Relaxed structures: NbS2

Sheets with different numbers of (0001) layers were taken from layered NbS2, stacked as in the bulk. Each sheet stands free in vacuum, and its atoms and in-plane lattice relaxed.

NbS2 (P63/mmc), relaxed in PBE+D3(BJ) (VASP):
{"group": "P6_3/mmc", "cell": {"a": 3.303, "c": 11.88}, "sites": [["Nb", "2c", "1/3", "2/3", 0.25], ["S", "4f", "1/3", "2/3", 0.6185]]}

A sheet of NbS2 (P63/mmc), 2 layers, relaxed in PBE+D3(BJ) (VASP):
6
Lattice="3.3062 0 0 -1.6531 2.8633 0 0 0 22.0607" pbc="T T F"
S 1.653 0.954 6.468
Nb 0 1.909 8.041
S 1.653 0.954 9.6
S 0 1.909 12.461
Nb 1.653 0.954 14.02
S 0 1.909 15.593

A sheet of NbS2 (P63/mmc), 3 layers, relaxed in PBE+D3(BJ) (VASP):
9
Lattice="3.3042 0 0 -1.6521 2.8615 0 0 0 27.9975" pbc="T T F"
S 1.652 0.954 6.442
Nb 0 1.908 8.017
S 1.652 0.954 9.577
S 0 1.908 12.435
Nb 1.652 0.954 13.999
S 0 1.908 15.562
S 1.652 0.954 18.421
Nb 0 1.908 19.981
S 1.652 0.954 21.555

A sheet of NbS2 (P63/mmc), 4 layers, relaxed in PBE+D3(BJ) (VASP):
12
Lattice="3.3033 0 0 -1.6517 2.8607 0 0 0 33.9342" pbc="T T F"
S 1.652 0.954 6.421
Nb 0 1.907 7.996
S 1.652 0.954 9.556
S 0 1.907 12.412
Nb 1.652 0.954 13.976
S 0 1.907 15.54
S 1.652 0.954 18.394
Nb 0 1.907 19.958
S 1.652 0.954 21.523
S 0 1.907 24.379
Nb 1.652 0.954 25.938
S 0 1.907 27.514
